Relaxed structures from a DFT study of P on In's site in InAs (F-43m)

They can include metastable forms, forms that only their symmetry keeps from distorting, and reference structures, such as a clean host or a free molecule. Many lattices were held, and may come from another functional.

A supercell with the defect (32 As, 31 In and 1 P atoms, charge +2), relaxed in r2SCAN:
64
Lattice="0 12.2627 0 -12.2627 0 0 0 0 12.2627" pbc="T T T"
P -0.001 -0.001 0.001
In -6.132 6.13 0.001
In -0.001 6.13 0
In -6.132 12.261 0
In -3.046 3.045 0.066
In -9.218 9.216 0.066
As -10.876 1.386 1.385
As -1.384 10.878 1.385
As -4.62 1.536 1.534
As -7.695 4.568 1.521
As -1.534 4.622 1.535
As -10.727 7.643 1.534
As -4.566 7.697 1.521
As -7.641 10.729 1.534
In -3.046 0.064 3.047
In -0.065 3.045 3.046
In -12.199 9.216 3.047
In -9.217 12.197 3.047
In -6.145 3.073 3.075
In -9.189 6.118 3.075
In -3.076 6.144 3.075
In -6.119 9.188 3.076
As -7.695 1.523 4.566
As -1.534 1.536 4.62
As -10.74 4.568 4.566
As -4.599 4.601 4.599
As -7.662 7.663 4.599
As -1.521 7.697 4.566
As -10.726 10.728 4.62
As -4.566 10.742 4.566
In -6.132 -0.001 6.132
In -9.189 3.074 6.119
In -3.075 3.074 6.146
In -6.133 6.13 6.131
In -0.001 6.13 6.132
In -9.188 9.187 6.146
In -3.076 9.187 6.119
In -0.001 12.261 6.132
As -10.727 1.536 7.641
As -1.534 10.729 7.641
As -4.566 1.523 7.695
As -7.662 4.601 7.662
As -1.521 4.568 7.695
As -10.74 7.696 7.695
As -4.6 7.663 7.661
As -7.695 10.742 7.695
In -9.217 0.064 9.218
In -12.199 3.045 9.218
In -6.119 3.074 9.189
In -9.189 6.144 9.189
In -3.076 6.118 9.189
In -6.146 9.187 9.189
In -0.065 9.216 9.218
In -3.047 12.198 9.218
As -7.641 1.536 10.727
As -10.726 4.622 10.727
As -4.566 4.568 10.74
As -1.534 7.643 10.726
As -7.695 7.697 10.741
As -4.62 10.728 10.726
As -1.384 1.386 10.877
As -10.876 10.879 10.877
In -9.217 3.045 12.199
In -3.046 9.216 12.199

A supercell with the defect (108 As, 107 In and 1 P atoms, charge +2), relaxed in r2SCAN:
216
Lattice="0 18.3941 0 -18.3941 0 0 0 0 18.3941" pbc="T T T"
In -12.233 0.001 -0.001
In -6.164 -0.001 0.001
P 0 0 0
In -9.197 3.07 -0.001
In -12.288 6.106 -0.001
In 0.001 6.161 -0.001
In -15.324 9.198 -0.001
In -3.07 9.196 0
In -0.001 12.23 0.001
In -6.107 12.287 0.001
In -9.198 15.324 0
In -3.043 3.042 0.072
In -15.352 15.352 0.072
As -17.011 1.383 1.38
As -1.383 17.012 1.383
As -10.724 1.536 1.536
As -4.629 1.531 1.534
As -13.844 4.55 1.528
As -7.665 4.6 1.529
As -1.533 4.628 1.533
As -16.858 7.671 1.536
As -10.744 7.65 1.524
As -4.602 7.664 1.53
As -13.794 10.73 1.529
As -7.653 10.742 1.525
As -1.538 10.722 1.538
As -16.863 13.765 1.534
As -10.731 13.792 1.53
As -4.552 13.842 1.53
As -13.766 16.861 1.534
As -7.673 16.857 1.538
In -3.044 0.068 3.044
In -0.071 3.042 3.043
In -18.326 15.35 3.044
In -15.353 18.323 3.043
In -9.198 0 3.07
In -12.267 3.06 3.06
In -6.151 3.081 3.082
In -15.334 6.128 3.06
In -9.201 6.134 3.063
In -3.082 6.15 3.082
In -12.26 9.193 3.063
In -6.135 9.2 3.064
In 0 9.196 3.07
In -15.313 12.243 3.082
In -9.194 12.26 3.064
In -3.061 12.265 3.061
In -12.244 15.312 3.082
In -6.129 15.333 3.061
As -13.846 1.528 4.549
As -16.866 4.549 4.548
As -7.666 1.529 4.601
As -1.534 1.531 4.629
As -10.736 4.593 4.592
As -4.603 4.601 4.602
As -13.801 7.658 4.593
As -7.667 7.664 4.596
As -1.53 7.664 4.602
As -16.865 10.728 4.601
As -10.73 10.728 4.596
As -4.594 10.734 4.594
As -13.793 13.791 4.603
As -7.66 13.8 4.594
As -1.529 13.842 4.552
As -16.863 16.86 4.629
As -10.73 16.864 4.602
As -4.552 16.865 4.552
In -12.289 0.002 6.105
In -6.107 -0.001 6.107
In -15.333 3.061 6.127
In -9.201 3.065 6.134
In -18.392 6.105 6.105
In -12.264 6.13 6.129
In -6.137 6.137 6.137
In -15.329 9.193 6.134
In -9.197 9.197 6.132
In -3.064 9.2 6.135
In -12.257 12.257 6.137
In -6.13 12.264 6.13
In -0.001 12.287 6.107
In -9.194 15.33 6.134
In -3.061 15.333 6.128
In -0.001 -0.001 6.164
In -3.082 3.081 6.151
In -15.313 15.312 6.151
As -16.858 1.536 7.671
As -10.744 1.525 7.65
As -4.602 1.529 7.666
As -13.801 4.594 7.657
As -7.666 4.596 7.666
As -1.53 4.6 7.665
As -16.869 7.651 7.65
As -10.732 7.662 7.662
As -4.597 7.665 7.667
As -13.798 10.728 7.666
As -7.663 10.731 7.663
As -1.526 10.742 7.652
As -16.865 13.792 7.666
As -10.729 13.798 7.667
As -4.594 13.8 7.659
As -13.794 16.865 7.665
As -7.652 16.869 7.652
As -1.538 16.856 7.672
In -15.324 0.001 9.197
In -9.197 0.003 9.197
In -3.07 0 9.198
In -12.258 3.066 9.191
In -6.133 3.065 9.201
In 0 3.07 9.197
In -15.328 6.136 9.191
In -9.196 6.134 9.196
In -3.063 6.134 9.201
In -18.391 9.197 9.197
In -12.26 9.198 9.196
In -6.132 9.197 9.197
In -15.329 12.26 9.201
In -9.197 12.262 9.197
In -3.064 12.26 9.194
In -12.26 15.331 9.201
In -6.135 15.33 9.193
In 0 15.324 9.198
As -13.792 1.53 10.728
As -7.65 1.525 10.744
As -1.535 1.536 10.723
As -16.864 4.602 10.728
As -10.728 4.597 10.728
As -4.592 4.593 10.737
As -13.797 7.666 10.728
As -7.662 7.662 10.732
As -1.524 7.651 10.744
As -16.869 10.744 10.744
As -10.732 10.732 10.732
As -4.596 10.728 10.73
As -13.801 13.801 10.736
As -7.666 13.798 10.73
As -1.53 13.792 10.73
As -16.858 16.858 10.723
As -10.743 16.87 10.744
As -4.602 16.864 10.73
In 0.001 0.001 12.233
In -15.311 3.083 12.241
In -3.082 15.312 12.244
In -12.288 0.001 12.288
In -6.105 0.002 12.289
In -9.191 3.066 12.258
In -3.06 3.06 12.266
In -12.257 6.137 12.257
In -6.129 6.13 12.264
In 0.001 6.106 12.288
In -15.328 9.203 12.259
In -9.196 9.198 12.26
In -3.063 9.193 12.26
In -18.392 12.289 12.289
In -12.264 12.265 12.264
In -6.136 12.258 12.258
In -15.333 15.334 12.266
In -9.201 15.331 12.26
As -16.859 1.535 13.765
As -10.728 1.53 13.792
As -4.548 1.528 13.846
As -1.528 4.55 13.844
As -13.791 4.603 13.791
As -7.657 4.593 13.801
As -16.864 7.666 13.792
As -10.728 7.666 13.797
As -4.593 7.658 13.801
As -13.801 10.738 13.802
As -7.666 10.728 13.798
As -1.529 10.73 13.794
As -16.867 13.846 13.845
As -10.736 13.801 13.801
As -4.602 13.792 13.793
As -13.844 16.866 13.844
As -7.665 16.865 13.794
As -1.533 16.861 13.766
In -9.197 0 15.324
In -15.349 0.071 15.349
In -18.323 3.045 15.349
In -12.241 3.083 15.311
In -6.126 3.061 15.334
In -9.191 6.136 15.328
In -3.06 6.128 15.334
In -15.311 6.153 15.311
In -12.259 9.203 15.328
In -6.134 9.193 15.329
In 0.001 9.198 15.324
In -3.082 12.243 15.313
In -15.334 12.269 15.334
In -9.201 12.26 15.329
In -12.266 15.334 15.333
In -6.151 15.312 15.313
In -0.072 15.351 15.352
In -3.043 18.323 15.353
As -13.765 1.535 16.859
As -7.67 1.536 16.858
As -4.548 4.549 16.866
As -16.859 4.629 16.859
As -10.728 4.602 16.864
As -13.792 7.667 16.864
As -7.65 7.651 16.869
As -1.536 7.671 16.858
As -16.858 10.724 16.858
As -10.744 10.744 16.869
As -4.602 10.728 16.865
As -13.845 13.846 16.867
As -7.666 13.793 16.865
As -1.534 13.766 16.863
As -10.724 16.858 16.858
As -4.629 16.86 16.863
As -1.38 1.383 17.011
As -17.011 17.014 17.011
In -15.349 3.045 18.323
In -3.044 15.35 18.327
In -6.105 6.105 18.391
In -9.197 9.197 18.391
In -12.289 12.289 18.391

A supercell with the defect (32 As, 31 In and 1 P atoms, charge +2), relaxed in HSE06 with r2SCAN's correction to the forces for the k-mesh:
64
Lattice="0 12.2189 0 -12.2189 0 0 0 0 12.2189" pbc="T T T"
In -6.11 -0.001 0
P 0 0 0
In -6.11 6.109 0.002
In -0.001 6.109 0
In -3.038 3.036 0.067
In -9.183 9.181 0.066
As -10.835 1.383 1.382
As -1.382 10.836 1.383
As -4.604 1.53 1.529
As -7.667 4.552 1.516
As -1.529 4.605 1.529
As -10.689 7.615 1.529
As -4.55 7.669 1.516
As -7.614 10.69 1.529
In -3.038 0.065 3.038
In -0.067 3.037 3.038
In -12.153 9.181 3.038
In -9.182 12.152 3.038
In -6.123 3.063 3.064
In -9.156 6.095 3.064
In -3.064 6.123 3.064
In -6.097 9.155 3.064
As -7.667 1.517 4.551
As -1.529 1.53 4.604
As -10.702 4.552 4.551
As -4.583 4.584 4.583
As -7.634 7.636 4.583
As -1.516 7.669 4.55
As -10.688 10.69 4.604
As -4.55 10.703 4.55
In -0.001 -0.001 6.11
In -9.156 3.063 6.096
In -3.064 3.063 6.124
In -6.11 6.108 6.109
In -0.002 6.109 6.11
In -9.156 9.155 6.124
In -3.064 9.155 6.097
In -6.11 12.217 6.11
As -10.689 1.53 7.614
As -7.635 4.584 7.634
As -4.584 7.635 7.634
As -1.529 10.69 7.614
As -4.551 1.517 7.667
As -1.516 4.552 7.668
As -10.702 7.668 7.667
As -7.667 10.703 7.668
In -9.181 0.066 9.182
In -12.153 3.037 9.182
In -6.097 3.063 9.156
In -9.156 6.122 9.156
In -3.065 6.095 9.156
In -6.123 9.154 9.156
In -0.066 9.181 9.182
In -3.038 12.153 9.182
As -7.614 1.53 10.689
As -10.688 4.605 10.689
As -4.551 4.552 10.702
As -1.529 7.615 10.688
As -7.667 7.668 10.702
As -4.603 10.69 10.688
As -1.381 1.384 10.836
As -10.835 10.838 10.835
In -9.182 3.037 12.154
In -3.037 9.181 12.154

A supercell with the defect (32 As, 31 In and 1 P atoms, charge +2), relaxed in PBEsol with r2SCAN's correction to the forces for the k-mesh:
64
Lattice="0 12.2452 0 -12.2452 0 0 0 0 12.2452" pbc="T T T"
In -6.123 0 0.001
In -6.122 6.121 -0.001
In 0 6.122 0
P -0.001 12.244 0.001
In -3.037 3.036 0.064
In -9.208 9.207 0.064
As -10.858 1.386 1.385
As -1.384 10.861 1.385
As -4.615 1.534 1.534
As -7.684 4.56 1.519
As -1.533 4.616 1.532
As -10.712 7.63 1.533
As -4.56 7.685 1.518
As -7.629 10.712 1.533
In -3.04 0.062 3.04
In -0.065 3.036 3.037
In -12.182 9.206 3.04
In -9.208 12.18 3.039
In -6.137 3.07 3.072
In -9.176 6.107 3.071
In -3.072 6.135 3.072
In -6.111 9.173 3.072
As -7.685 1.518 4.559
As -1.533 1.534 4.615
As -10.727 4.559 4.557
As -4.594 4.594 4.594
As -7.653 7.652 4.594
As -1.519 7.685 4.56
As -10.712 10.713 4.616
As -4.56 10.726 4.56
In -6.122 0 6.124
In -0.001 0.001 6.124
In -9.174 3.071 6.107
In -3.072 3.071 6.137
In -6.124 6.124 6.123
In 0.001 6.122 6.121
In -9.176 9.174 6.138
In -3.072 9.173 6.11
As -10.71 1.535 7.629
As -7.65 4.595 7.649
As -1.533 10.712 7.629
As -4.558 1.519 7.685
As -1.519 4.561 7.685
As -10.727 7.686 7.685
As -4.594 7.652 7.652
As -7.684 10.726 7.686
In -9.205 0.064 9.207
In -12.182 3.04 9.207
In -6.108 3.072 9.173
In -9.173 6.138 9.173
In -3.072 6.108 9.175
In -6.137 9.174 9.177
In -0.064 9.207 9.208
In -3.038 12.181 9.209
As -7.627 1.535 10.711
As -10.71 4.618 10.711
As -4.558 4.559 10.727
As -1.533 7.63 10.712
As -7.685 7.686 10.727
As -4.615 10.713 10.712
As -1.384 1.387 10.858
As -10.858 10.86 10.858
In -9.206 3.039 12.183
In -3.038 9.206 12.183
